Crystal record: WRe3S6Te2 (P3m1)

WRe3S6Te2 was derived from WMo3S6Te2 (P3m1; itself made from MoS2 by substitution) by replacing Mo by Re.

How was it computed?
Structure relaxed by r2SCAN+rVV10 in our DFT code. Also run on that structure: the hybrid HSE06 (VASP). Relaxed separately: rVV10 (our DFT code).

Computing times, on virtual CPUs of a shared AMD EPYC server
Method | k-points | One run
r2SCAN+rVV10 (our DFT code) | 11×11×1 | 61 s on 2 CPUs
rVV10 (our DFT code) | 11×11×1 | 84 s on 1 CPU
r2SCAN (VASP) | 11×11×1 | not given
MS0 (VASP) | 11×11×1 | not given
HSE12s (VASP) | 6×6×1 | not given
HSE06 (VASP) | 10×10×1 | not given
One run is the wall time to compute the 12-atom cell from scratch, at fixed geometry with those k-points, plus any analysis of its bands, orbitals and charges, which differs between methods. HSE06 (VASP) takes its exact exchange from every second k-point along each axis.

A machine-learned potential finds that this structure, once disturbed, distorts and gains at least 32 meV per atom. r2SCAN+rVV10 tends to overstate a metal's moments. The formation energy's elemental references include the S8 molecule. HSE06 tends to make a metal's bands too wide and its moments too large, so a GGA is often nearer to measurement. The spins were started parallel, and another order may lie lower. A review of the runs doubts the spin moment per atom from HSE06 (VASP), as the run may have ended in a false, metastable or unconverged electronic or spin state.

What does the calculation predict?
Property | r2SCAN+rVV10 | HSE06 | rVV10
Formation energy (eV/atom) | −0.340 | n/a | −0.267
Spin moment per atom (μB) | 0.13 | 0.00 | 0.06
Volume per atom (Å³) | 19.83 | n/a | 20.50
Bulk modulus (GPa) | n/a | n/a | 41

It has no band gap in r2SCAN+rVV10, and the states at the Fermi level are mainly Re d. It has none in HSE06 either. The hybrid HSE06 in our DFT code has no result, as its electronic state failed the program's own checks.

What is known of its stability?
At 0 K, r2SCAN+rVV10 finds no imaginary vibration at the zone centre.

Where are the atoms?
The crystal is trigonal (P3m1). Its primitive cell in POSCAR format:
WRe3S6Te2
1.0
3.2849 0 0
-1.6425 2.8448 0
0 0 25.4598
S Re Te W
6 3 2 1
Direct
0.6667 0.3333 0.2934
0.3333 0.6667 0.1739
0.3333 0.6667 0.0596
0.6667 0.3333 0.8256
0.3333 0.6667 0.7059
0.6667 0.3333 0.94
0.6667 0.3333 0.1167
0.6667 0.3333 0.6508
0.3333 0.6667 0.8829
0.6667 0.3333 0.4278
0.3333 0.6667 0.5713
0.3333 0.6667 0.3521